Relaxed structures: MgO8Cl2

One point defect at a time was put into MgO8Cl2: O vacancy (site 1 of 4); O vacancy (site 4 of 4). The perfect cell has 44 atoms. Its lattice was held, and the atoms relaxed.

MgO8Cl2 (P21/c), relaxed in HSE06:
{"group": "P2_1/c", "cell": {"a": 4.94, "b": 8.451, "c": 8.047, "beta": 119.4}, "sites": [["Cl", "4e", 0.3102, 0.6691, 0.2513], ["Mg", "2a", 0, 0, 0], ["O", "4e", 0.0805, 0.6161, 0.3001], ["O", "4e", 0.2672, 0.6634, 0.7145], ["O", "4e", 0.2855, 0.5873, 0.0932], ["O", "4e", 0.3861, 0.1473, 0.0826]]}

A neutral O vacancy (site 1 of 4) in MgO8Cl2 (P21/c), 44-atom cell, relaxed in HSE06:
43
Lattice="3.9024 0 -7.0376 5.978 0 6.9704 4.9402 -8.4509 -0.0336" pbc="T T T"
O 8.13 -5.162 -5.063
O 6.422 -2.818 -5.04
O 5.84 -0.723 -4.163
Mg 6.941 -4.23 -3.562
O 8.054 -7.687 -3.035
O 3.504 -3.004 -2.943
O 8.47 -2.88 -2.925
O 7.532 -5.539 -2.172
O 5.696 -3.259 -2.169
Cl 12.486 -7.067 -1.862
Cl 7.46 -7.005 -1.923
Cl 4.378 -2.815 -1.797
Cl 9.325 -2.764 -1.765
O 11.216 -7.607 -1.469
O 4.44 -1.401 -1.54
O 8.323 -7.199 -0.715
O 13.408 -7.206 -0.741
O 3.899 -3.511 -0.679
O 8.783 -3.41 -0.648
Mg 9.815 -8.401 -0.124
Mg 9.701 -0.145 0.169
O 6.075 -4.996 0.539
O 10.928 -4.919 0.558
O 1.524 -1.233 0.613
O 6.441 -1.244 0.609
O 5.437 -7.076 1.382
O 10.375 -7.039 1.385
O 3.718 -0.93 1.36
O 8.574 -1.024 1.532
Cl 5.538 -5.658 1.648
Cl 10.447 -5.628 1.666
Cl 7.219 -1.455 1.807
Cl 2.42 -1.404 1.75
O 9.129 -5.179 2.043
O 7.267 -2.87 2.053
O 6.38 -5.513 2.818
O 11.319 -5.466 2.814
O 6.694 -0.761 2.901
Mg 7.915 -4.262 3.48
O 9.084 -7.709 4.038
O 6.718 -3.291 4.93
O 8.425 -5.654 4.952
O 5.581 -1.346 5.545

A neutral O vacancy (site 1 of 4) in MgO8Cl2 (P21/c), 44-atom cell, relaxed in PBEsol:
43
Lattice="3.8974 0 -6.9708 5.9247 0 6.8785 4.911 -8.4901 -0.0462" pbc="T T T"
O 8.02 -5.245 -5.049
O 6.378 -2.876 -5.024
O 5.825 -0.749 -4.115
Mg 6.905 -4.253 -3.537
O 8.01 -7.716 -3.031
O 3.523 -3.028 -2.984
O 8.451 -2.912 -2.973
O 7.513 -5.537 -2.128
O 5.72 -3.242 -2.124
Cl 12.402 -7.074 -1.874
Cl 7.39 -7.028 -1.912
Cl 4.367 -2.807 -1.797
Cl 9.289 -2.761 -1.779
O 4.401 -1.369 -1.57
O 11.09 -7.587 -1.523
O 8.219 -7.264 -0.659
O 13.299 -7.246 -0.711
O 3.859 -3.497 -0.666
O 8.734 -3.41 -0.648
Mg 9.76 -8.442 -0.147
Mg 9.654 -0.148 0.142
O 6.017 -5.025 0.501
O 10.869 -4.96 0.506
O 1.545 -1.235 0.548
O 6.457 -1.21 0.518
O 5.436 -7.143 1.381
O 10.329 -7.105 1.369
O 3.76 -0.99 1.357
O 8.59 -1.076 1.535
Cl 5.476 -5.699 1.625
Cl 10.363 -5.669 1.625
Cl 2.422 -1.437 1.719
Cl 7.192 -1.469 1.758
O 9.007 -5.239 1.959
O 7.184 -2.91 1.975
O 6.295 -5.509 2.828
O 11.205 -5.474 2.816
O 6.646 -0.77 2.861
Mg 7.859 -4.272 3.412
O 9.027 -7.722 3.95
O 8.392 -5.635 4.894
O 6.725 -3.264 4.879
O 5.509 -1.314 5.44

A neutral O vacancy (site 1 of 4) in MgO8Cl2 (P21/c), 44-atom cell, relaxed in r2SCAN:
43
Lattice="3.8402 0 -6.8553 5.9198 0 6.8102 4.88 -8.4871 -0.0225" pbc="T T T"
O 7.95 -5.246 -4.959
O 6.299 -2.864 -4.904
O 5.735 -0.751 -4.007
Mg 6.841 -4.253 -3.45
O 7.925 -7.722 -2.953
O 3.497 -3.033 -2.926
O 8.39 -2.931 -2.889
O 7.456 -5.55 -2.064
O 5.668 -3.245 -2.032
Cl 7.326 -7.028 -1.835
Cl 4.317 -2.808 -1.732
Cl 9.211 -2.771 -1.694
O 11.009 -7.575 -1.481
O 4.346 -1.377 -1.509
O 8.165 -7.261 -0.6
O 13.199 -7.253 -0.644
O 3.791 -3.488 -0.612
O 8.652 -3.416 -0.572
Mg 9.704 -8.441 -0.097
Mg 9.607 -0.137 0.179
O 6.004 -5.014 0.498
O 10.848 -4.965 0.522
O 1.553 -1.228 0.546
O 6.433 -1.206 0.531
O 5.433 -7.125 1.361
O 10.298 -7.093 1.38
O 3.743 -0.986 1.389
Cl 5.461 -5.69 1.61
Cl 10.324 -5.664 1.63
O 8.543 -1.07 1.565
Cl 2.407 -1.434 1.724
Cl 7.154 -1.466 1.771
O 8.97 -5.233 1.937
O 7.145 -2.898 1.986
O 6.265 -5.497 2.813
O 11.141 -5.462 2.828
O 6.594 -0.775 2.864
Mg 7.829 -4.268 3.394
O 9.014 -7.721 3.909
O 8.385 -5.642 4.838
O 6.703 -3.267 4.865
Cl 8.484 -7.073 5.043
O 5.475 -1.331 5.405

A neutral O vacancy (site 4 of 4) in MgO8Cl2 (P21/c), 44-atom cell, relaxed in HSE06:
43
Lattice="3.9024 0 -7.0376 5.978 0 6.9704 4.9402 -8.4509 -0.0336" pbc="T T T"
Mg 3.888 -0.008 -6.975
O 9.303 -7.069 -5.464
O 8.043 -5.17 -4.952
O 6.478 -2.886 -5.017
O 6.025 -0.755 -4.153
Mg 6.679 -4.421 -3.645
O 3.654 -3.034 -3.025
O 7.778 -7.785 -2.904
O 5.831 -3.24 -2.209
O 7.401 -5.608 -2.12
Cl 4.488 -2.809 -1.864
Cl 9.382 -2.672 -1.918
Cl 7.406 -7.017 -1.792
Cl 12.408 -6.976 -1.787
O 4.534 -1.391 -1.63
O 11.078 -7.451 -1.484
O 6.089 -7.352 -1.324
O 8.855 -3.426 -0.816
O 8.33 -7.201 -0.694
O 4.014 -3.494 -0.741
O 13.224 -7.157 -0.603
Mg 4.963 -0.033 -0.109
O 6.565 -1.255 0.465
O 10.828 -4.987 0.63
O 5.998 -4.99 0.671
O 1.59 -1.273 0.654
O 3.826 -1.074 1.298
O 10.213 -7.119 1.391
O 8.67 -0.917 1.429
Cl 10.285 -5.718 1.692
Cl 2.513 -1.469 1.745
Cl 7.345 -1.428 1.677
Cl 5.476 -5.649 1.789
O 7.453 -2.841 1.926
O 8.97 -5.263 2.047
O 6.742 -0.769 2.758
O 11.123 -5.597 2.882
O 6.282 -5.422 2.969
Mg 7.898 -4.168 3.513
O 9.042 -7.649 4.146
O 6.886 -3.112 4.872
O 8.416 -5.562 5.002
O 5.594 -1.253 5.527

A neutral O vacancy (site 4 of 4) in MgO8Cl2 (P21/c), 44-atom cell, relaxed in PBEsol:
43
Lattice="3.8974 0 -6.9708 5.9247 0 6.8785 4.911 -8.4901 -0.0462" pbc="T T T"
O 9.293 -7.138 -5.428
O 7.95 -5.249 -4.955
O 6.438 -2.932 -5.019
O 5.962 -0.783 -4.117
Mg 6.655 -4.425 -3.617
O 3.662 -3.058 -3.057
O 7.78 -7.767 -2.925
O 5.853 -3.208 -2.178
O 7.379 -5.584 -2.071
Cl 4.474 -2.798 -1.863
Cl 9.324 -2.72 -1.89
Cl 7.361 -7.024 -1.791
Cl 12.319 -6.994 -1.803
O 4.485 -1.356 -1.652
O 10.954 -7.438 -1.519
O 6.006 -7.369 -1.383
O 3.986 -3.485 -0.725
O 8.861 -3.439 -0.716
O 8.248 -7.245 -0.643
O 13.124 -7.214 -0.595
Mg 4.932 -0.028 -0.116
Mg 9.806 -0.018 -0.056
O 6.551 -1.236 0.396
O 5.956 -5.023 0.615
O 10.806 -5.045 0.595
O 1.611 -1.269 0.561
O 3.85 -1.097 1.309
O 10.169 -7.192 1.396
O 8.676 -0.96 1.411
Cl 7.316 -1.444 1.636
Cl 10.223 -5.765 1.667
Cl 5.425 -5.695 1.744
Cl 2.499 -1.488 1.702
O 7.383 -2.885 1.857
O 8.875 -5.307 1.971
O 6.71 -0.78 2.734
O 11.026 -5.616 2.902
O 6.209 -5.433 2.957
Mg 7.845 -4.189 3.443
O 8.956 -7.671 4.043
O 6.871 -3.108 4.817
O 8.374 -5.553 4.946
O 5.479 -1.251 5.4

A neutral O vacancy (site 4 of 4) in MgO8Cl2 (P21/c), 44-atom cell, relaxed in r2SCAN:
43
Lattice="3.8402 0 -6.8553 5.9198 0 6.8102 4.88 -8.4871 -0.0225" pbc="T T T"
O 9.216 -7.123 -5.361
O 7.9 -5.229 -4.883
O 6.374 -2.897 -4.891
O 5.811 -0.779 -4.009
Mg 6.622 -4.399 -3.524
O 3.61 -3.058 -2.969
O 7.809 -7.738 -2.882
O 5.78 -3.217 -2.072
O 7.329 -5.593 -2.013
Cl 7.332 -7.03 -1.757
Cl 12.245 -7.012 -1.759
Cl 4.407 -2.805 -1.774
Cl 9.207 -2.775 -1.769
O 4.414 -1.372 -1.558
O 10.884 -7.453 -1.487
O 9.249 -1.305 -1.498
O 5.98 -7.416 -1.411
O 8.176 -7.25 -0.587
O 13.037 -7.237 -0.552
O 3.905 -3.489 -0.648
O 8.765 -3.454 -0.574
Mg 4.899 -0.015 -0.079
Mg 9.745 -0.035 -0.035
O 6.509 -1.216 0.445
O 1.617 -1.262 0.55
O 5.963 -5.024 0.586
O 10.812 -5.031 0.6
O 10.159 -7.154 1.401
O 3.81 -1.034 1.376
O 8.63 -0.974 1.448
Cl 5.42 -5.69 1.703
Cl 10.21 -5.734 1.663
Cl 2.465 -1.463 1.716
Cl 7.27 -1.43 1.678
O 8.867 -5.269 1.94
O 7.306 -2.862 1.907
O 6.681 -0.754 2.768
O 10.991 -5.578 2.901
O 6.199 -5.446 2.914
Mg 7.809 -4.195 3.429
O 8.943 -7.684 3.979
O 6.801 -3.16 4.819
O 8.366 -5.579 4.878
